Computed properties of NbCrW (P-4m2)

NbCrW was derived from TaCr2 (Fd-3m) by making a 2 + 2 superlattice of Cr and W (001) planes, then replacing Ta by Nb.

Method
The geometry is from r2SCAN (VASP, 450 eV cutoff) under symmetry constraints. Values from PBEsol (VASP) and the machine-learned potential PET-OMat-S follow a separate relaxation.

Computing times, on virtual CPUs of a shared Intel Xeon server
Method | k-points | One run
r2SCAN (VASP) | 7×7×5 | not given
r2SCAN (GPAW) | 7×7×5 | 3.8 min on 8 CPUs
PBEsol (VASP) | 7×7×5 | not given
PET-OMat-S | n/a | under 1 s on 1 CPU
One run is the wall time to compute the 12-atom cell from scratch, at fixed geometry with those k-points, plus any analysis of its bands, orbitals and charges, which differs between methods.

The properties listed below are for a state with no moment on Cr. The density of states is a broadened average over interpolated bands, and can be 20% or more from the value at the Fermi level itself.

Structure
The crystal is tetragonal (P-4m2). Its primitive cell in JSON:
{"lattice_angstrom": [[5.135, 0.0, 0.0], [0.0, 5.135, 0.0], [0.0, 0.0, 7.1113]], "species": ["W", "W", "W", "W", "Cr", "Cr", "Cr", "Cr", "Nb", "Nb", "Nb", "Nb"], "fractional": [[0.754, 0.0, 0.1122], [0.5, 0.746, 0.3878], [0.246, 0.0, 0.1122], [0.5, 0.254, 0.3878], [0.2412, 0.5, 0.6394], [0.0, 0.2588, 0.8606], [0.7588, 0.5, 0.6394], [0.0, 0.7412, 0.8606], [0.0, 0.5, 0.25], [0.5, 0.0, 0.75], [0.5, 0.5, 0.993], [0.0, 0.0, 0.507]]}

Stability
At 0 K, PET-OMat-S finds no imaginary vibration in a supercell of 48 atoms. In r2SCAN it is unstable against its elements.

Properties
Method | Formation energy (eV/atom) | Volume per atom (Å³) | Bulk modulus (GPa) | Density of states within 0.4 eV of E_F (states/eV per atom)
r2SCAN | 0.161 | 15.63 | n/a | 0.93
PBEsol | 0.074 | 15.37 | n/a | 1.03
PET-OMat-S | 0.066 | 15.89 | 226 | n/a

It has no band gap in r2SCAN, and the states at the Fermi level are mainly Cr d and Nb d.